Relaxed structures: HfZrN2

In HfZrN2, one Zr atom in 7 was replaced by Mo or Pb. All runs used one cell of 28 atoms, in which the atoms and the lattice relaxed.

HfZrN2 (R-3m), relaxed in r2SCAN (VASP):
{"group": "R-3m", "cell": {"a": 3.209, "c": 15.877}, "sites": [["Hf", "3a", 0, 0, 0], ["N", "6c", 0, 0, 0.2549], ["Zr", "3b", 0, 0, 0.5]]}

Mo substituting for Zr in HfZrN2 (R-3m), 1 in 7, relaxed in r2SCAN (VASP):
{"group": "R-3", "cell": {"a": 8.469, "c": 15.786}, "sites": [["Hf", "3b", 0, 0, 0.5], ["Hf", "18f", 0.0509, 0.8149, 0.1641], ["Mo", "3a", 0, 0, 0], ["N", "6c", 0, 0, 0.246], ["N", "18f", 0.0488, 0.8083, 0.9113], ["N", "18f", 0.0492, 0.8102, 0.421], ["Zr", "18f", 0.0506, 0.808, 0.6673]]}

Mo substituting for Zr in HfZrN2 (R-3m), 1 in 7, relaxed in PBEsol (VASP):
{"group": "R-3", "cell": {"a": 8.421, "c": 15.653}, "sites": [["Hf", "3b", 0, 0, 0.5], ["Hf", "18f", 0.05, 0.8136, 0.1649], ["Mo", "3a", 0, 0, 0], ["N", "6c", 0, 0, 0.2469], ["N", "18f", 0.0479, 0.8097, 0.9129], ["N", "18f", 0.049, 0.81, 0.42], ["Zr", "18f", 0.0504, 0.8087, 0.6672]]}

Pb substituting for Zr in HfZrN2 (R-3m), 1 in 7, relaxed in r2SCAN (VASP):
{"group": "R-3", "cell": {"a": 8.567, "c": 16.109}, "sites": [["Hf", "3b", 0, 0, 0.5], ["Hf", "18f", 0.054, 0.8145, 0.1669], ["N", "6c", 0, 0, 0.2409], ["N", "18f", 0.0458, 0.8069, 0.4222], ["N", "18f", 0.0526, 0.7983, 0.9077], ["Pb", "3a", 0, 0, 0], ["Zr", "18f", 0.0441, 0.8162, 0.6674]]}

Pb substituting for Zr in HfZrN2 (R-3m), 1 in 7, relaxed in PBEsol (VASP):
{"group": "R-3", "cell": {"a": 8.529, "c": 15.917}, "sites": [["Hf", "3a", 0, 0, 0], ["Hf", "18f", 0.0547, 0.2391, 0.6661], ["N", "6c", 0, 0, 0.2563], ["N", "18f", 0.0462, 0.238, 0.921], ["N", "18f", 0.0533, 0.2554, 0.4088], ["Pb", "3b", 0, 0, 0.5], ["Zr", "18f", 0.0442, 0.2313, 0.1676]]}
